Relaxed structures: HfZrN2

A uniaxial stress strained HfZrN2 along [001]. Positive strain is tensile. Indices refer to the conventional cell of the ordered crystal (C2/m). On the hexagonal axes of the simpler crystal in which Zr and Hf aren't told apart, [001] is of the type <10-10>. The atoms and the rest of the lattice relaxed, so that the only stress is the imposed one.

HfZrN2 (C2/m), -3% uniaxial strain along [001], relaxed in PBE:
{"group": "C2/m", "cell": {"a": 12.229, "b": 3.202, "c": 5.338, "beta": 115.86}, "sites": [["Hf", "4i", 0.1245, 0, 0.7919], ["N", "2a", 0, 0, 0], ["N", "2d", 0, 0.5, 0.5], ["N", "4i", 0.249, 0.5, 0.7546], ["Zr", "4i", 0.1255, 0.5, 0.2922]]}

HfZrN2 (C2/m), -1.5% uniaxial strain along [001], relaxed in PBE:
{"group": "C2/m", "cell": {"a": 12.236, "b": 3.189, "c": 5.42, "beta": 116.28}, "sites": [["Hf", "4i", 0.1246, 0, 0.792], ["N", "2a", 0, 0, 0], ["N", "2d", 0, 0.5, 0.5], ["N", "4i", 0.249, 0.5, 0.7549], ["Zr", "4i", 0.1255, 0.5, 0.2922]]}

HfZrN2 (C2/m), +1.5% uniaxial strain along [001], relaxed in PBE:
{"group": "C2/m", "cell": {"a": 12.261, "b": 3.165, "c": 5.585, "beta": 117.09}, "sites": [["Hf", "4i", 0.1246, 0, 0.7912], ["N", "2a", 0, 0, 0], ["N", "2d", 0, 0.5, 0.5], ["N", "4i", 0.2491, 0.5, 0.7555], ["Zr", "4i", 0.1255, 0.5, 0.291]]}

HfZrN2 (C2/m), +3% uniaxial strain along [001], relaxed in PBE:
{"group": "C2/m", "cell": {"a": 12.278, "b": 3.154, "c": 5.668, "beta": 117.48}, "sites": [["Hf", "4i", 0.1246, 0, 0.7901], ["N", "2a", 0, 0, 0], ["N", "2d", 0, 0.5, 0.5], ["N", "4i", 0.2491, 0.5, 0.7559], ["Zr", "4i", 0.1255, 0.5, 0.2898]]}

HfZrN2 (C2/m), +3% uniaxial strain along [001], other dimensions held, relaxed in PBE:
{"group": "C2/m", "cell": {"a": 12.322, "b": 3.176, "c": 5.668, "beta": 117.37}, "sites": [["Hf", "4i", 0.1247, 0, 0.7902], ["N", "2a", 0, 0, 0], ["N", "2d", 0, 0.5, 0.5], ["N", "4i", 0.2491, 0.5, 0.756], ["Zr", "4i", 0.1254, 0.5, 0.2899]]}
